Relaxed structures: MoNi2

In MoNi2, every Ni atom was replaced by Cu, Pt or Au. Each began in the structure of MoNi2, and the atoms and the lattice relaxed within its symmetry.

MoNi2 (Fd-3m), relaxed in PBEsol (our DFT code):
{"group": "Fd-3m", "origin": 2, "cell": {"a": 6.568}, "sites": [["Mo", "8a", 0.125, 0.125, 0.125], ["Ni", "16d", 0, 0, 0.5]]}

MoNi2 (Fd-3m), relaxed in WC (GPAW):
{"group": "Fd-3m", "origin": 2, "cell": {"a": 6.586}, "sites": [["Mo", "8a", 0.125, 0.125, 0.125], ["Ni", "16d", 0, 0, 0.5]]}

MoNi2 (Fd-3m), relaxed in r2SCAN-L (VASP):
{"group": "Fd-3m", "origin": 2, "cell": {"a": 6.628}, "sites": [["Mo", "8a", 0.125, 0.125, 0.125], ["Ni", "16d", 0, 0, 0.5]]}

MoNi2 (Fd-3m), relaxed in MS2 (GPAW):
{"group": "Fd-3m", "origin": 2, "cell": {"a": 6.571}, "sites": [["Mo", "8a", 0.125, 0.125, 0.125], ["Ni", "16d", 0, 0, 0.5]]}

MoCu2 (Fd-3m), relaxed in r2SCAN (our DFT code):
{"group": "Fd-3m", "origin": 2, "cell": {"a": 6.717}, "sites": [["Cu", "16d", 0, 0, 0.5], ["Mo", "8a", 0.125, 0.125, 0.125]]}

MoCu2 (Fd-3m), relaxed in PBEsol (our DFT code):
{"group": "Fd-3m", "origin": 2, "cell": {"a": 6.685}, "sites": [["Cu", "16d", 0, 0, 0.5], ["Mo", "8a", 0.125, 0.125, 0.125]]}

MoCu2 (Fd-3m), relaxed in WC (GPAW):
{"group": "Fd-3m", "origin": 2, "cell": {"a": 6.713}, "sites": [["Cu", "16d", 0, 0, 0.5], ["Mo", "8a", 0.125, 0.125, 0.125]]}

MoCu2 (Fd-3m), relaxed in r2SCAN-L (VASP):
{"group": "Fd-3m", "origin": 2, "cell": {"a": 6.756}, "sites": [["Cu", "16d", 0, 0, 0.5], ["Mo", "8a", 0.125, 0.125, 0.125]]}

MoCu2 (Fd-3m), relaxed in MS2 (GPAW):
{"group": "Fd-3m", "origin": 2, "cell": {"a": 6.698}, "sites": [["Cu", "16d", 0, 0, 0.5], ["Mo", "8a", 0.125, 0.125, 0.125]]}

MoCu2 (Fd-3m), relaxed in LDA (SIESTA):
{"group": "Fd-3m", "origin": 2, "cell": {"a": 6.627}, "sites": [["Cu", "16d", 0, 0, 0.5], ["Mo", "8a", 0.125, 0.125, 0.125]]}

MoPt2 (Fd-3m), unstable to distortion according to a learned potential, relaxed in r2SCAN (our DFT code):
{"group": "Fd-3m", "origin": 2, "cell": {"a": 7.263}, "sites": [["Mo", "8a", 0.125, 0.125, 0.125], ["Pt", "16d", 0, 0, 0.5]]}

MoPt2 (Fd-3m), unstable to distortion according to a learned potential, relaxed in PBEsol (our DFT code):
{"group": "Fd-3m", "origin": 2, "cell": {"a": 7.227}, "sites": [["Mo", "8a", 0.125, 0.125, 0.125], ["Pt", "16d", 0, 0, 0.5]]}

MoPt2 (Fd-3m), unstable to distortion according to a learned potential, relaxed in WC (GPAW):
{"group": "Fd-3m", "origin": 2, "cell": {"a": 7.246}, "sites": [["Mo", "8a", 0.125, 0.125, 0.125], ["Pt", "16d", 0, 0, 0.5]]}

MoPt2 (Fd-3m), unstable to distortion according to a learned potential, relaxed in r2SCAN-L (VASP):
{"group": "Fd-3m", "origin": 2, "cell": {"a": 7.311}, "sites": [["Mo", "8a", 0.125, 0.125, 0.125], ["Pt", "16d", 0, 0, 0.5]]}

MoPt2 (Fd-3m), unstable to distortion according to a learned potential, relaxed in MS2 (GPAW):
{"group": "Fd-3m", "origin": 2, "cell": {"a": 7.218}, "sites": [["Mo", "8a", 0.125, 0.125, 0.125], ["Pt", "16d", 0, 0, 0.5]]}

MoPt2 (Fd-3m), unstable to distortion according to a learned potential, relaxed in LDA (SIESTA):
{"group": "Fd-3m", "origin": 2, "cell": {"a": 7.186}, "sites": [["Mo", "8a", 0.125, 0.125, 0.125], ["Pt", "16d", 0, 0, 0.5]]}

MoAu2 (Fd-3m), unstable to distortion according to a learned potential, relaxed in PBEsol (our DFT code):
{"group": "Fd-3m", "origin": 2, "cell": {"a": 7.431}, "sites": [["Au", "16d", 0, 0, 0.5], ["Mo", "8a", 0.125, 0.125, 0.125]]}

MoAu2 (Fd-3m), unstable to distortion according to a learned potential, relaxed in WC (GPAW):
{"group": "Fd-3m", "origin": 2, "cell": {"a": 7.49}, "sites": [["Au", "16d", 0, 0, 0.5], ["Mo", "8a", 0.125, 0.125, 0.125]]}

MoAu2 (Fd-3m), unstable to distortion according to a learned potential, relaxed in r2SCAN-L (VASP):
{"group": "Fd-3m", "origin": 2, "cell": {"a": 7.539}, "sites": [["Au", "16d", 0, 0, 0.5], ["Mo", "8a", 0.125, 0.125, 0.125]]}

MoAu2 (Fd-3m), unstable to distortion according to a learned potential, relaxed in MS2 (GPAW):
{"group": "Fd-3m", "origin": 2, "cell": {"a": 7.464}, "sites": [["Au", "16d", 0, 0, 0.5], ["Mo", "8a", 0.125, 0.125, 0.125]]}

MoAu2 (Fd-3m), unstable to distortion according to a learned potential, relaxed in LDA (SIESTA):
{"group": "Fd-3m", "origin": 2, "cell": {"a": 7.415}, "sites": [["Au", "16d", 0, 0, 0.5], ["Mo", "8a", 0.125, 0.125, 0.125]]}

MoCu2 (Fd-3m), held on the lattice of MoNi2, relaxed in r2SCAN (our DFT code):
{"group": "Fd-3m", "origin": 2, "cell": {"a": 6.592}, "sites": [["Cu", "16d", 0, 0, 0.5], ["Mo", "8a", 0.125, 0.125, 0.125]]}

MoCu2 (Fd-3m), held on the lattice of MoNi2, relaxed in PBEsol (our DFT code):
{"group": "Fd-3m", "origin": 2, "cell": {"a": 6.568}, "sites": [["Cu", "16d", 0, 0, 0.5], ["Mo", "8a", 0.125, 0.125, 0.125]]}

MoCu2 (Fd-3m), held on the lattice of MoNi2, relaxed in WC (GPAW):
{"group": "Fd-3m", "origin": 2, "cell": {"a": 6.586}, "sites": [["Cu", "16d", 0, 0, 0.5], ["Mo", "8a", 0.125, 0.125, 0.125]]}

MoCu2 (Fd-3m), held on the lattice of MoNi2, relaxed in r2SCAN-L (VASP):
{"group": "Fd-3m", "origin": 2, "cell": {"a": 6.628}, "sites": [["Cu", "16d", 0, 0, 0.5], ["Mo", "8a", 0.125, 0.125, 0.125]]}

MoCu2 (Fd-3m), held on the lattice of MoNi2, relaxed in MS2 (GPAW):
{"group": "Fd-3m", "origin": 2, "cell": {"a": 6.571}, "sites": [["Cu", "16d", 0, 0, 0.5], ["Mo", "8a", 0.125, 0.125, 0.125]]}

MoCu2 (Fd-3m), held on the lattice of MoNi2, relaxed in LDA (SIESTA):
{"group": "Fd-3m", "origin": 2, "cell": {"a": 6.513}, "sites": [["Cu", "16d", 0, 0, 0.5], ["Mo", "8a", 0.125, 0.125, 0.125]]}
